Relaxed structures: ZnPbNP

Films of ZnPbNP with (11-20) faces were cut to different thicknesses. Each has the bulk's composition, and bare surfaces. Indices refer to the conventional cell of the ordered crystal (P3m1). The in-plane lattice was held at the bulk's, and all atoms relaxed.

ZnPbNP (P3m1), relaxed in PBEsol (Quantum ESPRESSO):
{"group": "P3m1", "cell": {"a": 3.77, "c": 6.109}, "sites": [["N", "1a", 0, 0, 0.8548], ["P", "1c", "2/3", "1/3", 0.4036], ["Pb", "1c", "2/3", "1/3", 0.9782], ["Zn", "1a", 0, 0, 0.5233]]}

The (11-20) surface of ZnPbNP (P3m1), 3.8 Å film, relaxed in PBEsol (Quantum ESPRESSO):
8
Lattice="6.1088 0 0 0 6.5291 0 0 0 14.8861" pbc="T T F"
P 3.681 5.256 6.003
Pb 6.005 5.18 6.874
N 1.046 3.428 7.106
Zn 2.951 3.547 7.363
Zn 2.951 0.283 7.523
N 1.046 0.163 7.781
Pb 6.005 1.915 8.012
P 3.681 1.992 8.883

The (11-20) surface of ZnPbNP (P3m1), 5.7 Å film, relaxed in PBEsol (Quantum ESPRESSO):
12
Lattice="6.1088 0 0 0 6.5291 0 0 0 16.7723" pbc="T T F"
P 3.587 5.622 6.156
N 1.003 3.332 6.699
Pb 6.035 5.17 6.679
Zn 2.917 3.545 6.851
P 3.74 2.049 8.386
Pb 0.227 2.088 8.386
Zn 2.976 6.337 8.386
N 0.916 6.423 8.386
Zn 2.917 3.545 9.921
N 1.003 3.332 10.074
Pb 6.035 5.17 10.093
P 3.587 5.622 10.616

The (11-20) surface of ZnPbNP (P3m1), 7.5 Å film, relaxed in PBEsol (Quantum ESPRESSO):
16
Lattice="6.1088 0 0 0 6.5291 0 0 0 18.6584" pbc="T T F"
P 3.597 5.586 5.969
Pb 5.938 5.171 6.781
N 1.031 3.426 6.985
Zn 2.947 3.654 7.023
Zn 2.963 6.409 8.125
N 0.917 6.433 8.295
Pb 0.176 2.054 8.423
P 3.69 2.09 8.521
P 3.69 5.355 10.137
Pb 0.176 5.319 10.235
N 0.917 3.168 10.364
Zn 2.963 3.145 10.533
Zn 2.947 0.389 11.635
N 1.031 0.161 11.674
Pb 5.938 1.906 11.877
P 3.597 2.321 12.69
